Relaxed structures: Pd2Ni2SeSTe2

In Pd2Ni2SeSTe2, every Ni atom was replaced by Co or Pt. Each began in the structure of Pd2Ni2SeSTe2, and the atoms and the lattice relaxed within its symmetry.

Pd2Ni2SeSTe2 (P3m1), unstable to distortion according to a learned potential, relaxed in PBE (GPAW):
{"group": "P3m1", "cell": {"a": 3.903, "c": 11.079}, "sites": [["Ni", "1b", "1/3", "2/3", 0.2598], ["Ni", "1b", "1/3", "2/3", 0.7539], ["Pd", "1b", "1/3", "2/3", 0.0017], ["Pd", "1b", "1/3", "2/3", 0.4969], ["S", "1a", 0, 0, 0.3551], ["Se", "1a", 0, 0, 0.8576], ["Te", "1c", "2/3", "1/3", 0.1415], ["Te", "1c", "2/3", "1/3", 0.6336]]}

Pd2Pt2SeSTe2 (P3m1), held on the lattice of Pd2Ni2SeSTe2, relaxed in PBE (GPAW):
{"group": "P3m1", "cell": {"a": 3.904, "c": 11.074}, "sites": [["Pd", "1b", "1/3", "2/3", 0.0009], ["Pd", "1b", "1/3", "2/3", 0.497], ["Pt", "1b", "1/3", "2/3", 0.257], ["Pt", "1b", "1/3", "2/3", 0.752], ["S", "1a", 0, 0, 0.3666], ["Se", "1a", 0, 0, 0.8702], ["Te", "1c", "2/3", "1/3", 0.132], ["Te", "1c", "2/3", "1/3", 0.6244]]}
